Relaxed structures: ScBiO3

In ScBiO3, every Bi atom was replaced by Ga, In or La. Each began in the structure of ScBiO3, and the atoms and the lattice relaxed within its symmetry.

ScInO3 (Cc), held on the lattice of ScBiO3, relaxed in PBEsol (VASP):
{"group": "Cc", "cell": {"a": 9.834, "b": 5.783, "c": 10.021, "beta": 108.53}, "sites": [["In", "4a", 0.1367, 0.1632, 0.6178], ["In", "4a", 0.388, 0.3258, 0.351], ["O", "4a", 0.0505, 0.2348, 0.0616], ["O", "4a", 0.094, 0.1081, 0.8109], ["O", "4a", 0.1836, 0.3888, 0.381], ["O", "4a", 0.3021, 0.4391, 0.6627], ["O", "4a", 0.3391, 0.0506, 0.1818], ["O", "4a", 0.4373, 0.2986, 0.9486], ["Sc", "4a", 0.2385, 0.3122, 0], ["Sc", "4a", 0.4915, 0.2294, 0.7466]]}
